Relaxed structures: Cd2Zn3O5

In Cd2Zn3O5, one Zn atom in 9 (site 1 of 2) was replaced by Al or Cu. All runs used one cell of 30 atoms, in which the atoms and the lattice relaxed.

Cd2Zn3O5 (started in Imm2), relaxed in HSE06:
{"group": "Cm", "cell": {"a": 5.85, "b": 16.827, "c": 3.343, "beta": 124.84}, "sites": [["Cd", "4b", 0.0026, 0.3956, 0.0025], ["O", "2a", 0.2712, 0.5, 0.2713], ["O", "4b", 0.2109, 0.1002, 0.211], ["O", "4b", 0.2754, 0.2905, 0.2754], ["Zn", "2a", 0.4963, 0.5, 0.9963], ["Zn", "4b", 0.0023, 0.2015, 0.0023]]}

Al substituting for Zn (site 1 of 2) in Cd2Zn3O5 (Imm2), 1 in 9, relaxed in r2SCAN:
30
Lattice="-3.3068 0.0013 -4.8003 -6.6136 -0.0003 4.8002 1.6526 8.3866 2.3985" pbc="T T T"
O -3.281 1.717 -3.831
Cd -4.942 1.74 -2.393
Cd -1.663 1.789 -2.359
Zn -1.647 5.026 -2.379
O -1.641 6.715 -1.398
O -1.651 0.016 -1.092
O -4.968 3.54 -1.09
O -1.671 3.579 -1.041
Zn -3.308 0.007 -0.009
Zn -0.005 0.015 -0.004
Zn -6.587 3.362 0.009
Zn -3.333 3.376 0.014
Zn -0.005 3.406 0.006
Cd -3.309 6.625 0.005
Cd 0.014 6.665 0.02
O -6.635 1.666 0.978
O -3.318 1.694 1.007
O 0.017 4.876 1.324
O -6.623 8.356 1.294
O -3.31 8.37 1.306
O -6.451 4.828 1.432
O -3.47 4.852 1.423
Cd -4.977 1.731 2.425
Al -4.954 4.981 2.427
Zn -1.655 5.01 2.396
Zn -4.963 8.361 2.363
O -4.956 6.541 3.286
O -1.672 6.695 3.39
O -4.935 3.669 3.654
Cd -3.318 6.607 4.812

Al substituting for Zn (site 1 of 2) in Cd2Zn3O5 (Imm2), 1 in 9, relaxed in PBEsol:
30
Lattice="-3.3016 0.0015 -4.793 -6.6024 0.0005 4.7924 1.6491 8.3631 2.395" pbc="T T T"
O -3.277 1.71 -3.819
Cd -4.934 1.736 -2.389
Cd -1.66 1.78 -2.356
Zn -1.647 5.011 -2.376
O -1.641 6.696 -1.389
O -1.648 0.013 -1.092
O -4.959 3.527 -1.091
O -1.668 3.56 -1.045
Zn -3.301 0.008 -0.01
Zn -0.006 0.014 -0.004
Zn -6.577 3.353 0.007
Zn -3.326 3.366 0.012
Zn -0.006 3.393 0.004
Cd -3.306 6.61 0.007
Cd 0.012 6.643 0.02
O -6.625 1.663 0.981
O -3.311 1.689 1.011
O 0.015 4.864 1.319
O -6.615 8.337 1.291
O -3.303 8.349 1.304
O -6.451 4.821 1.422
O -3.455 4.843 1.414
Cd -4.969 1.727 2.418
Al -4.946 4.97 2.421
Zn -1.651 4.998 2.393
Zn -4.956 8.342 2.358
O -4.948 6.534 3.29
O -1.669 6.679 3.39
O -4.928 3.648 3.649
Cd -3.311 6.592 4.805

Al substituting for Zn (site 1 of 2) in Cd2Zn3O5 (Imm2), 1 in 9, relaxed in HSE06:
30
Lattice="-3.3261 0 -4.7954 -6.6541 -0.0011 4.7967 1.664 8.4176 2.3971" pbc="T T T"
O -3.302 1.722 -3.816
Cd -4.972 1.736 -2.396
Cd -1.672 1.777 -2.364
Zn -1.66 5.042 -2.367
O -1.654 6.735 -1.379
O -1.659 0.009 -1.097
O -4.996 3.535 -1.097
O -1.681 3.568 -1.052
Zn -3.325 0.005 -0.012
Zn -0.005 0.012 -0.007
Zn -6.621 3.378 0.01
Zn -3.353 3.386 0.015
Zn -0.008 3.418 0.008
Cd -3.332 6.664 0.01
Cd 0.014 6.688 0.017
O -6.674 1.679 0.989
O -3.335 1.699 1.017
O 0.015 4.902 1.318
O -6.661 8.394 1.29
O -3.329 8.405 1.307
O -6.484 4.86 1.428
O -3.496 4.881 1.418
Cd -5.003 1.735 2.412
Al -4.982 5.001 2.425
Zn -1.664 5.029 2.404
Zn -4.993 8.396 2.359
O -4.983 6.558 3.298
O -1.679 6.718 3.403
O -4.966 3.675 3.639
Cd -3.332 6.644 4.807

Cu substituting for Zn (site 1 of 2) in Cd2Zn3O5 (Imm2), 1 in 9, spin-polarized, relaxed in r2SCAN:
30
Lattice="-3.3758 0.01 -4.6682 -6.7452 -0.0119 4.6638 1.6894 8.4691 2.3155" pbc="T T T"
O -3.377 1.722 -3.716
Cd -5.031 1.812 -2.285
Cd -1.698 1.779 -2.312
Zn -1.731 5.073 -2.303
O -1.714 6.79 -1.35
O -5.034 0.039 -1.02
O -5.039 3.591 -0.974
O -1.704 3.568 -1.022
Zn -6.773 0.013 -0.062
Zn -6.79 3.427 -0.03
Zn -3.352 3.417 0.063
Cd -3.36 6.707 0.086
O -6.784 1.709 0.929
O -3.337 1.693 0.994
O -6.777 8.441 1.224
O 0.008 8.45 1.237
O -6.814 4.907 1.313
O 0.006 4.914 1.268
O -3.311 4.91 1.381
Cu -5.074 5.02 2.161
Cd -5.085 1.731 2.303
Zn -1.648 8.461 2.322
Zn 1.679 8.465 2.303
Zn -1.617 5.064 2.383
O -5.057 6.753 3.172
O -1.652 6.778 3.34
O -5.066 3.536 3.552
Zn -6.726 3.407 4.63
Cd -6.704 6.67 4.608
Cd -3.419 6.652 4.621

Cu substituting for Zn (site 1 of 2) in Cd2Zn3O5 (Imm2), 1 in 9, spin-polarized, relaxed in PBEsol:
30
Lattice="-3.3452 0.0029 -4.7261 -6.6848 -0.0056 4.7222 1.6748 8.3989 2.3565" pbc="T T T"
O -3.343 1.697 -3.752
Cd -4.998 1.776 -2.333
Cd -1.679 1.759 -2.343
Zn -1.699 5.023 -2.341
O -1.687 6.723 -1.364
O -5 0.018 -1.056
O -5.003 3.542 -1.02
O -1.681 3.532 -1.044
Zn -6.698 0.006 -0.043
Zn -6.705 3.392 -0.014
Zn -3.334 3.384 0.038
Cd -3.338 6.639 0.06
O -6.705 1.689 0.963
O -3.326 1.677 1.001
O -6.728 4.863 1.32
O 0.004 4.873 1.293
O -6.698 8.386 1.263
O 0.006 8.385 1.273
O -3.303 4.863 1.355
Cu -5.026 5 2.279
Cd -5.029 1.746 2.355
Zn -1.634 5.019 2.391
Zn -1.651 8.39 2.353
O -5.005 6.701 3.276
O -1.653 6.715 3.376
O -5.012 3.53 3.63
Zn -6.674 3.385 4.705
Cd -6.658 6.628 4.699
Cd -3.366 6.616 4.717
Zn -5.015 8.391 7.064

Cu substituting for Zn (site 1 of 2) in Cd2Zn3O5 (Imm2), 1 in 9, spin-polarized, relaxed in HSE06:
30
Lattice="-3.3805 0.0076 -4.6939 -6.7572 -0.0094 4.6914 1.6917 8.4856 2.3327" pbc="T T T"
O -3.38 1.72 -3.719
Cd -5.047 1.799 -2.309
Cd -1.697 1.776 -2.33
Zn -1.723 5.078 -2.32
O -1.711 6.798 -1.349
O -5.047 0.029 -1.044
O -5.05 3.577 -1.006
O -1.704 3.56 -1.041
Zn -6.778 0.013 -0.054
Zn -6.79 3.433 -0.015
Zn -3.363 3.427 0.055
Cd -3.368 6.722 0.067
O -6.788 1.71 0.955
O -3.35 1.698 1.003
O -6.782 8.463 1.237
O 0.007 8.473 1.247
O -6.809 4.932 1.315
O 0.006 4.938 1.269
O -3.335 4.935 1.37
Cu -5.078 5.031 2.249
Cd -5.087 1.728 2.317
Zn -1.66 8.479 2.333
Zn -1.636 5.072 2.388
O -5.066 6.779 3.23
O -1.662 6.789 3.363
O -5.073 3.522 3.572
Cd -6.726 6.701 4.648
Zn -6.743 3.414 4.669
Cd -3.414 6.681 4.659
Zn -5.074 8.473 7.01
